Crystal record: Ti2Cl3Br3 (Pm)

This crystal was derived from Ti2Cl3I3 (Pm; itself made from TiI3 by substitution) by replacing I by Br.

We optimised the atoms and lattice with plane-wave PBE+D3(BJ) in GPAW, keeping the symmetry.

Computing times, on virtual CPUs of a shared server
Method | k-points | One run
PBE+D3(BJ) (GPAW) | 6×6×6 | 2.9 min on 8 CPUs
HSEsol (VASP) | 3×3×4 | not given
One run is the wall time to compute the 8-atom cell from scratch, at fixed geometry with those k-points, plus any analysis of its bands, orbitals and charges, which differs between methods.

The density of states is a broadened average over interpolated bands, and can be 20% or more from the value at the Fermi level itself. The orbitals' densities at the program's own Fermi level add up to more than the PBE+D3(BJ) density of states. Two such values in three are over 10% too low, and some by half. PBE+D3(BJ) often misses the gap of magnetic compounds like this one. The formation energy's elemental references include the Br2 molecule. The spins were started parallel, and another order may lie lower. The k-mesh alone can make changes of about 3% in the density of states, so its trend here is hardly resolved. A review of the runs doubts the density of states, as the average over energy may be centred away from the program's own Fermi level.

The crystal is monoclinic (Pm). Its primitive cell in POSCAR format:
Ti2Cl3Br3
1.0
0 6.4085 -0.2318
-5.7691 0 0
0 -2.7621 5.6038
Cl Ti Br
3 2 3
Direct
0.0111 0 0.6992
0.3 0.5 0.9869
0.0039 0.5 0.3112
0.0009 0.7428 0.9991
0.0009 0.2572 0.9991
0.6796 0.5 0.6648
0.321 0 0.3257
0.6826 0 0.0138

Method | Formation energy (eV/atom) | Spin moment per atom (μB) | Volume per atom (Å³) | Density of states within 0.4 eV of E_F (states/eV per atom)
PBE+D3(BJ) | −1.592 | 0.04 | 25.44 | 0.50

It has no band gap in PBE+D3(BJ), and the states at the Fermi level are mainly Ti d.